Relaxed structures: Li2TaNbO6

A uniaxial stress strained Li2TaNbO6 along [1-100]. Positive strain is tensile. Indices refer to the conventional cell of the ordered crystal (R-3). The atoms and the rest of the lattice relaxed, so that the only stress is the imposed one.

Li2TaNbO6 (R-3), -1.5% uniaxial strain along [1-100], relaxed in PBE (VASP):
{"group": "P-1", "cell": {"a": 5.154, "b": 5.154, "c": 5.493, "alpha": 62.53, "beta": 62.49, "gamma": 60.84}, "sites": [["Li", "2i", 0.2187, 0.2216, 0.3385], ["Nb", "1h", 0.5, 0.5, 0.5], ["O", "2i", 0.1279, 0.372, 0.7423], ["O", "2i", 0.2429, 0.8717, 0.2583], ["O", "2i", 0.3715, 0.7577, 0.744], ["Ta", "1a", 0, 0, 0]]}

Li2TaNbO6 (R-3), -0.75% uniaxial strain along [1-100], relaxed in PBE (VASP):
{"group": "P-1", "cell": {"a": 5.182, "b": 5.182, "c": 5.502, "alpha": 62.16, "beta": 62.14, "gamma": 60.42}, "sites": [["Li", "2i", 0.2207, 0.2221, 0.3353], ["Nb", "1h", 0.5, 0.5, 0.5], ["O", "2i", 0.1289, 0.371, 0.7426], ["O", "2i", 0.2428, 0.871, 0.2577], ["O", "2i", 0.3708, 0.7574, 0.7435], ["Ta", "1a", 0, 0, 0]]}

Li2TaNbO6 (R-3), +0.75% uniaxial strain along [1-100], relaxed in PBE (VASP):
{"group": "P-1", "cell": {"a": 5.206, "b": 5.239, "c": 5.5, "alpha": 90.13, "beta": 118.23, "gamma": 119.79}, "sites": [["Li", "2i", 0.448, 0.2234, 0.6712], ["Nb", "1g", 0, 0.5, 0.5], ["O", "2i", 0.1125, 0.2431, 0.7434], ["O", "2i", 0.1257, 0.3686, 0.2563], ["O", "2i", 0.4994, 0.8687, 0.7424], ["Ta", "1a", 0, 0, 0]]}

Li2TaNbO6 (R-3), +1.5% uniaxial strain along [1-100], relaxed in PBE (VASP):
{"group": "P-1", "cell": {"a": 5.201, "b": 5.267, "c": 5.489, "alpha": 90.26, "beta": 118.25, "gamma": 119.59}, "sites": [["Li", "2i", 0.4507, 0.2242, 0.6744], ["Nb", "1g", 0, 0.5, 0.5], ["O", "2i", 0.112, 0.2435, 0.7437], ["O", "2i", 0.124, 0.3671, 0.2555], ["O", "2i", 0.4987, 0.8672, 0.7418], ["Ta", "1a", 0, 0, 0]]}

Li2TaNbO6 (R-3), +1.5% uniaxial strain along [1-100], other dimensions held, relaxed in PBE (VASP):
{"group": "P-1", "cell": {"a": 5.21, "b": 5.269, "c": 5.517, "alpha": 61.71, "beta": 61.82, "gamma": 60.37}, "sites": [["Li", "2i", 0.2247, 0.2231, 0.3279], ["Nb", "1h", 0.5, 0.5, 0.5], ["O", "2i", 0.1335, 0.7569, 0.7435], ["O", "2i", 0.2418, 0.6334, 0.2572], ["O", "2i", 0.368, 0.133, 0.7431], ["Ta", "1a", 0, 0, 0]]}
